Crystal record: CaZn3O4 (Pm-3m)

This crystal was built from CaO (Fm-3m) by replacing 75% of the Ca by Zn in an ordered pattern.

Method
PBEsol: plane-wave DFT (VASP), gave the structure
G0W0@PBE: many-body GW (VASP), at the PBEsol geometry
PET-OMAD-S: machine-learned potential, relaxed for itself

Computing times, on virtual CPUs of a shared Intel Xeon server
Method | k-points | One run
PBEsol (VASP) | 5×5×5 | not given
r2SCAN (Quantum ESPRESSO) | 5×5×5 | 11 min on 1 CPU
PBE0@PBE (GPAW) | 3×3×3 | not given
G0W0@PBE (VASP) | 2×2×2 | not given
PET-OMAD-S | n/a | under 1 s on 1 CPU
One run is the wall time to compute the 8-atom cell from scratch, at fixed geometry with those k-points, plus any analysis of its bands, orbitals and charges, which differs between methods.

A machine-learned potential finds that this structure, once disturbed, distorts and gains at least 119 meV per atom. The G0W0@PBE gap is rough, as its k-mesh is coarse.

Structure
data_CaZn3O4
_symmetry_space_group_name_H-M 'Pm-3m'
_symmetry_Int_Tables_number 221
_cell_length_a 4.414
_cell_length_b 4.414
_cell_length_c 4.414
_cell_angle_alpha 90
_cell_angle_beta 90
_cell_angle_gamma 90
loop_
_atom_site_label
_atom_site_fract_x
_atom_site_fract_y
_atom_site_fract_z
O1 0 0.5 0.5
O2 0 0 0
Zn1 0 0 0.5
Ca1 0.5 0.5 0.5

Ca has 6 O at 2.21 Å; Zn has 6 O at 2.21 Å.

Properties
Band gap (eV): PBEsol gives 0.66, G0W0@PBE gives 1.65
Formation energy (eV/atom): PBEsol gives −1.720
Volume per atom (Å³): PBEsol gives 10.75, PET-OMAD-S gives 10.69
Bulk modulus (GPa): PBEsol gives 159, PET-OMAD-S gives 162
Harmonic-mean electron mass (m_e): PBEsol gives 0.158
Harmonic-mean hole mass (m_e): PBEsol gives 0.83

In PBEsol the gap is indirect; the valence edge is mainly O p; the conduction edge is mainly Zn s and O s. The hybrid PBE0@PBE in the program GPAW disagrees on the band gap, giving 3.11 eV.

Stability
At 0 K, PBEsol finds no imaginary vibration at the zone centre, though PET-OMAD-S finds it unstable, with imaginary vibration in a supercell of 64 atoms (down to 149i cm⁻¹).